Computed properties of AlPt2Cu5 (C2/m)

AlPt2Cu5 was modelled from RhNi2Cu5 (C2/m) by replacing Rh by Al, then replacing Ni by Pt.

How was it computed?
The geometry is from PBEsol (VASP, 500 eV cutoff) under symmetry constraints. Values from the machine-learned potential PET-OMat-S follow a separate relaxation.

Computing times, on virtual CPUs of a shared Intel Xeon server
Method | k-points | One run
PBEsol (VASP) | 11×11×6 | 2.5 min on 4 CPUs
r2SCAN (VASP) | 11×11×6 | 7.5 min on 8 CPUs
PET-OMat-S | n/a | under 1 s on 1 CPU
One run is the wall time to compute the 8-atom cell from scratch, at fixed geometry with those k-points, plus any analysis of its bands, orbitals and charges, which differs between methods.

The density of states is a broadened average over interpolated bands, and can be 20% or more from the value at the Fermi level itself.

Where are the atoms?
The crystal is monoclinic (C2/m). Its primitive cell in extended XYZ format, in Å:
8
Lattice="4.2204 -1.8253 0.0486 4.2204 1.8253 0.0486 -3.2467 0 6.5338" pbc="T T T"
Pt 1.745 0 4.99
Pt 3.45 0 1.641
Cu -1.623 0 3.267
Cu -0.765 0 5.702
Cu 5.959 0 0.929
Cu 0.926 0 2.51
Cu 4.268 0 4.121
Al 0 0 0

What is known of its stability?
At 0 K, PET-OMat-S finds no imaginary vibration in a supercell of 64 atoms.

What does the calculation predict?
Formation energy (eV/atom): PBEsol gives −0.300, PET-OMat-S gives −0.305
Volume per atom (Å³): PBEsol gives 12.66, PET-OMat-S gives 13.15
Bulk modulus (GPa): PET-OMat-S gives 159
Density of states at E_F (states/eV per atom): PBEsol gives 0.32

It has no band gap in PBEsol, and the states at the Fermi level are mainly Cu d and Pt d.